Relaxed structures: In3GaPAs3

One point defect at a time was put into In3GaPAs3: As-on-Ga antisite; As-on-In antisite (site 1 of 3). The perfect cell has 32 atoms. Its lattice was held, and the atoms relaxed.

In3GaPAs3 (Pmm2), relaxed in PBEsol (VASP):
{"group": "Pmm2", "cell": {"a": 4.189, "b": 4.194, "c": 11.89}, "sites": [["As", "1a", 0, 0, 0.0096], ["As", "1a", 0, 0, 0.4999], ["As", "1d", 0.5, 0.5, 0.2358], ["Ga", "1c", 0.5, 0, 0.1227], ["In", "1b", 0, 0.5, 0.3686], ["In", "1b", 0, 0.5, 0.8773], ["In", "1c", 0.5, 0, 0.6317], ["P", "1d", 0.5, 0.5, 0.7544]]}

A neutral As-on-Ga antisite in In3GaPAs3 (Pmm2), 32-atom cell, relaxed in PBEsol (VASP):
{"group": "Fmm2", "cell": {"a": 8.388, "b": 16.758, "c": 23.78}, "sites": [["As", "4a", 0, 0, 0.3142], ["As", "8b", 0.25, 0.25, 0.257], ["As", "8c", 0, 0.1235, 0.8708], ["As", "8c", 0, 0.1243, 0.1245], ["As", "8c", 0, 0.125, 0.625], ["As", "8c", 0, 0.1329, 0.3714], ["As", "8d", 0.2405, 0, 0.7553], ["Ga", "4a", 0, 0, 0.8149], ["Ga", "8c", 0, 0.2458, 0.8132], ["In", "4a", 0, 0, 0.058], ["In", "4a", 0, 0, 0.5594], ["In", "8c", 0, 0.2497, 0.5596], ["In", "16e", 0.2494, 0.126, 0.19], ["In", "16e", 0.2497, 0.1259, 0.9369], ["P", "8b", 0.25, 0.25, 0.4988], ["P", "8d", 0.2485, 0, 0.4973]]}

A neutral As-on-In antisite (site 1 of 3) in In3GaPAs3 (Pmm2), 32-atom cell, relaxed in PBEsol (VASP):
{"group": "Fmm2", "cell": {"a": 8.388, "b": 16.758, "c": 23.78}, "sites": [["As", "4a", 0, 0, 0.8123], ["As", "8b", 0.25, 0.25, 0.0001], ["As", "8b", 0.25, 0.25, 0.2452], ["As", "8c", 0, 0.1244, 0.1328], ["As", "8c", 0, 0.1248, 0.6316], ["As", "8d", 0.2474, 0, 0.7456], ["As", "8d", 0.249, 0, 0.9998], ["Ga", "16e", 0.2482, 0.1253, 0.6886], ["In", "4a", 0, 0, 0.0659], ["In", "4a", 0, 0, 0.312], ["In", "4a", 0, 0, 0.5649], ["In", "8c", 0, 0.2493, 0.0659], ["In", "8c", 0, 0.2494, 0.3111], ["In", "16e", 0.2496, 0.1251, 0.934], ["P", "8c", 0, 0.1251, 0.3729], ["P", "8c", 0, 0.1255, 0.8722]]}
